Orthorhombic Ru7Ni from first principles

This crystal was derived from Fe7Ni (P2/m; itself made from Fe by substitution) by replacing Fe by Ru.

How was it computed?
Structure relaxed by PBEsol in our DFT code. Also run on that structure: the hybrid HSE06 (our DFT code) and the hybrid HSE12s (our DFT code). Relaxed separately: the machine-learned potential MACE-MPA-0.

Computing times, on virtual CPUs of a shared AMD EPYC server
Method | k-points | One run
PBEsol (our DFT code) | 17×5×9 | 1.8 min on 1 CPU
r2SCAN (VASP) | 17×5×9 | not given
HSE06 (our DFT code) | 14×4×7 | 74 s on 8 CPUs
HSE12s (our DFT code) | 14×4×7 | 71 s on 8 CPUs
MACE-MPA-0 | n/a | under 1 s on 1 CPU
One run is the wall time to compute the 8-atom cell from scratch, at fixed geometry with those k-points, plus any analysis of its bands, orbitals and charges, which differs between methods.

The cell's proportions changed by 42% as it relaxed. The properties listed below are for a state with no moment on Ni. HSE06 tends to make a metal's bands too wide and its moments too large, so a GGA is often nearer to measurement. HSE12s tends to make a metal's bands too wide and its moments too large, so a GGA is often nearer to measurement. HSE12s is a refit of the screened hybrid HSE06, with more exact exchange of half the range. The density of states is a broadened average over interpolated bands, and can be 20% or more from the value at the Fermi level itself.

What does the calculation predict?
Property | Method and value
Formation energy (eV/atom) | PBEsol gives 0.131, MACE-MPA-0 gives 0.136
Volume per atom (Å³) | PBEsol gives 13.05, MACE-MPA-0 gives 13.66
Bulk modulus (GPa) | MACE-MPA-0 gives 292
Density of states at E_F (states/eV per atom) | PBEsol gives 1.02, HSE06 gives 0.77, HSE12s gives 0.80
Highest phonon at Γ (cm⁻¹) | PBEsol gives 236, MACE-MPA-0 gives 192

It has no band gap in PBEsol, and the states at the Fermi level are mainly Ru d. It has none in HSE06 or HSE12s either.

What is known of its stability?
At 0 K, PBEsol finds no imaginary vibration at the zone centre. In PBEsol it is unstable against its elements.

Where are the atoms?
data_Ru7Ni
_symmetry_space_group_name_H-M 'Pmmm'
_symmetry_Int_Tables_number 47
_cell_length_a 2.651
_cell_length_b 5.273
_cell_length_c 7.47
_cell_angle_alpha 90
_cell_angle_beta 90
_cell_angle_gamma 90
loop_
_atom_site_label
_atom_site_fract_x
_atom_site_fract_y
_atom_site_fract_z
Ru1 0 0.2524 0.2469
Ru2 0.5 0.5 0.5
Ru3 0.5 0 0
Ru4 0.5 0 0.5
Ni1 0.5 0.5 0